Monoclinic Ag2BiSbO4 from first principles

Ag2BiSbO4 was derived from K2BiSbO4 (C2; itself made from KBiO2 by substitution) by replacing K by Ag.

How was it computed?
The geometry is from r2SCAN (our DFT code, 500 eV cutoff) under symmetry constraints. Single-point runs followed with G0W0@HSE06 (VASP).

Computing times, on virtual CPUs of a shared Intel Xeon server
Method | k-points | One run
r2SCAN (our DFT code) | 5×5×6 | 2.6 min on 2 CPUs
r2SCAN+D3(BJ) (our DFT code) | 5×5×6 | 1.7 min on 1 CPU
RS-DDH (our DFT code) | 3×3×3 | 2.1 min on 2 CPUs
HSE06 (VASP) | 3×3×3 | not given
G0W0@HSE06 (VASP) | 2×2×3 | not given
evGW0@PBEsol (VASP) | 2×2×3 | not given
One run is the wall time to compute the 8-atom cell from scratch, at fixed geometry with those k-points, plus any analysis of its bands, orbitals and charges, which differs between methods. One run of RS-DDH (our DFT code) leaves out the run for its permittivity. Semilocal runs correct the energies, forces and stresses of HSE06 (VASP) for a coarse k-mesh, and a single run's time leaves them out.

The cell's proportions changed by 54% as it relaxed. Relaxed with PBEsol (VASP) in place of PBEsol (our DFT code), this cell has proportions that differ by 2%, so its geometry is uncertain. The G0W0@HSE06 gap is rough, as its basis and k-mesh aren't fully converged. Spin-orbit coupling is left out of the properties listed below, though the crystal holds Bi and Sb.

Where are the atoms?
The crystal is monoclinic (C2). Its primitive cell in extended XYZ format, in Å:
8
Lattice="4.5954 -3.8121 -0.0182 4.5954 3.8121 -0.0182 -3.9964 0 3.9385" pbc="T T T"
O 5.65 0.495 1.829
O -0.456 0.495 2.073
O 3.708 -0.409 3.731
O 1.486 -0.409 0.171
Ag 4.595 0.611 -0.018
Ag 2.597 -0.716 1.951
Sb 4.595 -2.937 -0.018
Bi 2.597 2.872 1.951

What does the calculation predict?
Property | Method and value
Band gap (eV) | r2SCAN gives 1.35, G0W0@HSE06 gives 2.27
Formation energy (eV/atom) | r2SCAN gives −0.864
Volume per atom (Å³) | r2SCAN gives 17.18
Harmonic-mean electron mass (m_e) | r2SCAN gives 0.723

In r2SCAN the gap is direct; the valence edge is mainly O p and Ag d. In VASP, PBEsol gives a volume per atom of 17.22 Å³ (while in our DFT code it gives 17.58 Å³). The self-consistent evGW0@PBEsol in the program VASP gives a band gap of 2.07 eV. Local-orbital LDA in the program CP2K disagrees on the band gap, giving 0.44 eV.

What is known of its stability?
At 0 K, r2SCAN finds a vibration that is very soft or unstable, though PBEsol in our DFT code finds no imaginary vibration at the zone centre.